Relaxed structures: Sn3Ge5

In Sn3Ge5, a fraction x of the Ge atoms was replaced by Si. Every composition used one cell of 8 atoms with 5 of these sites, and the atoms and the lattice relaxed.

Sn3Ge5 (R3), relaxed in r2SCAN (VASP):
{"group": "R3", "cell": {"a": 10.346, "c": 6.467}, "sites": [["Ge", "3a", 0, 0, 0.285], ["Ge", "3a", 0, 0, 0.6626], ["Ge", "9b", 0.0881, 0.4111, 0.9163], ["Sn", "9b", 0.0462, 0.7819, 0.7679]]}

Sn3SiGe4 (R3), relaxed in r2SCAN (VASP):
{"group": "R3", "cell": {"a": 10.288, "c": 6.441}, "sites": [["Ge", "3a", 0, 0, 0.291], ["Ge", "9b", 0.0892, 0.4101, 0.9171], ["Si", "3a", 0, 0, 0.6607], ["Sn", "9b", 0.0432, 0.783, 0.7657]]}

Sn3SiGe4 (R3), relaxed in PBE (GPAW):
{"group": "R3", "cell": {"a": 10.328, "c": 6.523}, "sites": [["Ge", "3a", 0, 0, 0.2836], ["Ge", "9b", 0.0827, 0.4157, 0.9184], ["Si", "3a", 0, 0, 0.6548], ["Sn", "9b", 0.0476, 0.7856, 0.7688]]}

Sn3Si3Ge2 (P1), relaxed in r2SCAN (VASP):
8
Lattice="-0.0048 5.8536 -2.0856 5.1279 -2.9398 -2.1095 -5.1296 -2.9352 -2.1201" pbc="T T T"
Sn 0.852 -2.326 -4.862
Sn -2.443 0.37 -4.845
Sn 1.579 1.862 -4.842
Si -0.007 -0.024 -4.159
Si -1.392 3.686 -3.642
Ge -0.042 -0.004 -1.785
Ge 2.603 -0.075 -1.594
Si -1.18 2.278 -1.617

Sn3Si3Ge2 (P1), relaxed in PBE (GPAW):
8
Lattice="-0.0046 5.8547 -2.0938 5.1527 -2.9442 -2.1289 -5.1566 -2.9411 -2.1426" pbc="T T T"
Sn 0.82 -2.343 -4.926
Sn -2.446 0.394 -4.898
Sn 1.612 1.838 -4.893
Si -0.009 -0.029 -4.143
Si -1.346 3.63 -3.679
Ge -0.046 -0.019 -1.732
Ge 2.622 0.024 -1.636
Si -1.246 2.238 -1.648

Sn3Si4Ge (R3), relaxed in PBE (GPAW):
{"group": "R3", "cell": {"a": 10.182, "c": 6.276}, "sites": [["Ge", "3a", 0, 0, 0.2667], ["Si", "3a", 0, 0, 0.6499], ["Si", "9b", 0.0794, 0.4105, 0.9226], ["Sn", "9b", 0.052, 0.7892, 0.7719]]}

Sn3Si5 (R3), relaxed in PBE (GPAW):
{"group": "R3", "cell": {"a": 10.056, "c": 6.279}, "sites": [["Si", "3a", 0, 0, 0.2715], ["Si", "3a", 0, 0, 0.6427], ["Si", "9b", 0.0012, 0.2511, 0.2575], ["Sn", "9b", 0.0533, 0.7897, 0.7711]]}
